Relaxed structures: Ga4NAs3

In Ga4NAs3, every Ga atom was replaced by B, Al or In. Each began in the structure of Ga4NAs3, and the atoms and the lattice relaxed within its symmetry.

Ga4NAs3 (R3m), unstable to distortion according to a learned potential, relaxed in PBE (VASP):
{"group": "R3m", "cell": {"a": 3.884, "c": 38.038}, "sites": [["As", "3a", 0, 0, 0.1932], ["As", "3a", 0, 0, 0.4377], ["As", "3a", 0, 0, 0.6821], ["Ga", "3a", 0, 0, 0.2587], ["Ga", "3a", 0, 0, 0.5028], ["Ga", "3a", 0, 0, 0.7467], ["Ga", "3a", 0, 0, 0.9902], ["N", "3a", 0, 0, 0.9386]]}

B4NAs3 (R3m), unstable to distortion according to a learned potential, relaxed in PBE (VASP):
{"group": "R3m", "cell": {"a": 3.256, "c": 31.555}, "sites": [["As", "3a", 0, 0, 0.1926], ["As", "3a", 0, 0, 0.4371], ["As", "3a", 0, 0, 0.6817], ["B", "3a", 0, 0, 0.2579], ["B", "3a", 0, 0, 0.5029], ["B", "3a", 0, 0, 0.7472], ["B", "3a", 0, 0, 0.99], ["N", "3a", 0, 0, 0.9405]]}

Al4NAs3 (R3m), unstable to distortion according to a learned potential, relaxed in PBE (VASP):
{"group": "R3m", "cell": {"a": 3.838, "c": 37.758}, "sites": [["Al", "3a", 0, 0, 0.0112], ["Al", "3a", 0, 0, 0.2537], ["Al", "3a", 0, 0, 0.4968], ["Al", "3a", 0, 0, 0.7405], ["As", "3a", 0, 0, 0.3188], ["As", "3a", 0, 0, 0.5621], ["As", "3a", 0, 0, 0.8055], ["N", "3a", 0, 0, 0.0614]]}

In4NAs3 (R3m), relaxed in PBE (VASP):
{"group": "R3m", "cell": {"a": 4.18, "c": 41.287}, "sites": [["As", "3a", 0, 0, 0.1935], ["As", "3a", 0, 0, 0.438], ["As", "3a", 0, 0, 0.6825], ["In", "3a", 0, 0, 0.2585], ["In", "3a", 0, 0, 0.5026], ["In", "3a", 0, 0, 0.7466], ["In", "3a", 0, 0, 0.9906], ["N", "3a", 0, 0, 0.9377]]}

Al4NAs3 (R3m), held on the lattice of Ga4NAs3, relaxed in PBE (VASP):
{"group": "R3m", "cell": {"a": 3.884, "c": 38.038}, "sites": [["Al", "3a", 0, 0, 0.2594], ["Al", "3a", 0, 0, 0.5032], ["Al", "3a", 0, 0, 0.7464], ["Al", "3a", 0, 0, 0.9889], ["As", "3a", 0, 0, 0.1943], ["As", "3a", 0, 0, 0.4377], ["As", "3a", 0, 0, 0.6811], ["N", "3a", 0, 0, 0.9389]]}
